Orthorhombic LiNaBi2Ti4O12 from first principles

This crystal was built from KNaBi2Ti4O12 (Amm2) by replacing K by Li.

HSE06: hybrid DFT (VASP), gave the structure
r2SCAN: meta-GGA DFT (VASP), relaxed for itself
SevenNet-0: machine-learned potential, relaxed for itself
mBEEF: meta-GGA DFT (VASP), at the HSE06 geometry

Computing times, on virtual CPUs of a shared Intel Xeon server
Method | k-points | One run
HSE06 (VASP) | 2×2×2 | 9.9 min on 16 CPUs
r2SCAN (VASP) | 3×4×4 | 7.1 min on 2 CPUs
mBEEF (VASP) | 3×4×4 | 6.1 min on 2 CPUs
LAK (VASP) | 3×4×4 | 7 min on 2 CPUs
SevenNet-0 | n/a | under 1 s on 1 CPU
One run is the wall time to compute the 20-atom cell from scratch, at fixed geometry with those k-points, plus any analysis of its bands, orbitals and charges, which differs between methods. Semilocal runs correct the energies, forces and stresses of HSE06 (VASP) for a coarse k-mesh, and a single run's time leaves them out.

An atom moved by 0.9 Å as the cell relaxed, so its bonds may not be those that it was built with. Spin-orbit coupling is left out of the properties listed below, though the crystal holds Bi. mBEEF is a meta-GGA that was fitted to molecules, solids and adsorption together. mBEEF typically makes a semiconductor's gap 0.5 eV too narrow. The HSE06 k-mesh is coarse, which can put its gap about 0.1 eV off.

data_LiNaBi2Ti4O12
_symmetry_space_group_name_H-M 'Amm2'
_symmetry_Int_Tables_number 38
_cell_length_a 7.494
_cell_length_b 7.485
_cell_length_c 9.159
_cell_angle_alpha 90
_cell_angle_beta 90
_cell_angle_gamma 90
loop_
_atom_site_label
_atom_site_fract_x
_atom_site_fract_y
_atom_site_fract_z
O1 0.24 0 0.7125
O2 0.2502 0 0.1871
O3 0 0.2476 0.2001
O4 0.5 0.2384 0.1993
O5 0.2572 0.2283 0.4469
Na1 0.5 0 0.5358
Li1 0 0 0.1172
Ti1 0.251 0.2474 0.261
Bi1 0 0 0.5613
Bi2 0.5 0 0.0529

Na has 8 O at 2.46 to 2.63 Å; Li has 4 O at 1.98 to 2.00 Å; Ti has 5 O at 1.71 to 1.97 Å.

At 0 K, SevenNet-0 finds it unstable, with imaginary vibration at the zone centre (down to 55i cm⁻¹).

Property | HSE06 | r2SCAN | SevenNet-0 | mBEEF
Band gap (eV) | 3.90 | 3.00 | n/a | 3.07
Formation energy (eV/atom) | −2.563 | −2.684 | −2.485 | n/a
Volume per atom (Å³) | 12.84 | 12.52 | 13.44 | n/a

In HSE06 the conduction edge is mainly Bi p and Ti d.